Pd4PbSi (Pmmn)

Pd4PbSi was modelled from Ni4GeSi (Pmmn; itself made from Ni2Si by substitution) by replacing Ni by Pd, then replacing Ge by Pb.

Method
PBE: plane-wave DFT (VASP), gave the structure
MACE-MPA-0: machine-learned potential, relaxed for itself

Computing times, on virtual CPUs of a shared server
Method | k-points | One run
PBE (VASP) | 7×5×4 | 2.4 min on 2 CPUs
r2SCAN (VASP) | 7×5×4 | 3.2 min on 4 CPUs
MACE-MPA-0 | n/a | under 1 s on 1 CPU
One run is the wall time to compute the 12-atom cell from scratch, at fixed geometry with those k-points, plus any analysis of its bands, orbitals and charges, which differs between methods.

A machine-learned potential finds that this structure, once disturbed, distorts and gains at least 90 meV per atom. The density of states is a broadened average over interpolated bands, and can be 20% or more from the value at the Fermi level itself.

Structure
{"space_group": "Pmmn (No. 59, origin choice 1)", "abc_angstrom": [4.469, 5.668, 7.977], "angles": [90, 90, 90], "sites": [["Si", "2a", 0, 0, 0.4576], ["Pd", "2a", 0, 0, 0.1636], ["Pd", "4e", 0, 0.251, 0.7125], ["Pd", "2b", 0, 0.5, 0.4104], ["Pb", "2b", 0, 0.5, 0.0622]]}

Stability
At 0 K, MACE-MPA-0 finds it unstable, with imaginary vibration at the zone centre (down to 100i cm⁻¹).

Properties
Property | Method and value
Formation energy (eV/atom) | PBE gives −0.354, MACE-MPA-0 gives −0.377
Volume per atom (Å³) | PBE gives 16.84, MACE-MPA-0 gives 16.83
Density of states within 0.4 eV of E_F (states/eV per atom) | PBE gives 0.49

It has no band gap in PBE.